Orthorhombic ZrSn2GeO8 from first principles

ZrSn2GeO8 was derived from HfSn2GeO8 (Cmm2; itself made from SnO2 by substitution) by replacing Hf by Zr.

How was it computed?
Structure relaxed by r2SCAN in the program VASP. Also run on that structure: G0W0@PBEsol (VASP). Relaxed separately: LDA (GPAW).

Computing times, on virtual CPUs of a shared server
Method | k-points | One run
r2SCAN (VASP) | 5×5×4 | not given
r2SCAN (GPAW) | 5×5×4 | 9.7 min on 8 CPUs
LDA (GPAW) | 5×5×4 | 4.8 min on 2 CPUs
HSE06@PBE (GPAW) | 3×3×2 | 2.7 min on 2 CPUs
G0W0@PBEsol (VASP) | 3×3×2 | not given
One run is the wall time to compute the 12-atom cell from scratch, at fixed geometry with those k-points, plus any analysis of its bands, orbitals and charges, which differs between methods.

The G0W0@PBEsol gap is rough, as its k-mesh is coarse.

Where are the atoms?
The crystal is orthorhombic (Cmm2). Its primitive cell in extended XYZ format, in Å:
12
Lattice="3.3195 3.3443 0 3.3195 -3.3443 0 0 0 -6.2823" pbc="T T T"
O 3.32 2.078 -1.472
O 3.32 -2.078 -1.472
O 4.726 0 -0.002
O 1.913 0 -0.002
O 3.32 2.099 -4.828
O 3.32 -2.099 -4.828
O 4.609 0 -3.116
O 2.03 0 -3.116
Ge 0 0 -0.013
Sn 3.32 0 -1.523
Sn 0 0 -3.138
Zr 3.32 0 -4.761

Zr has 6 O at 2.07 to 2.10 Å; Sn has 6 O at 2.03 to 2.10 Å; Ge has 6 O at 1.91 to 1.93 Å.

What is known of its stability?
At 0 K, the machine-learned potential SevenNet-0 finds no imaginary vibration in a supercell of 48 atoms.

What does the calculation predict?
Band gap (eV): r2SCAN gives 2.58, G0W0@PBEsol gives 3.53, LDA gives 2.15
Formation energy (eV/atom): r2SCAN gives −2.298, LDA gives −2.430
Volume per atom (Å³): r2SCAN gives 11.62, LDA gives 11.26
Harmonic-mean electron mass (m_e): r2SCAN gives 0.314, LDA gives 0.312
Harmonic-mean hole mass (m_e): r2SCAN gives 1.64, LDA gives 1.55

In r2SCAN the gap is direct; the valence edge is mainly O p; the conduction edge is mainly Sn s and O s.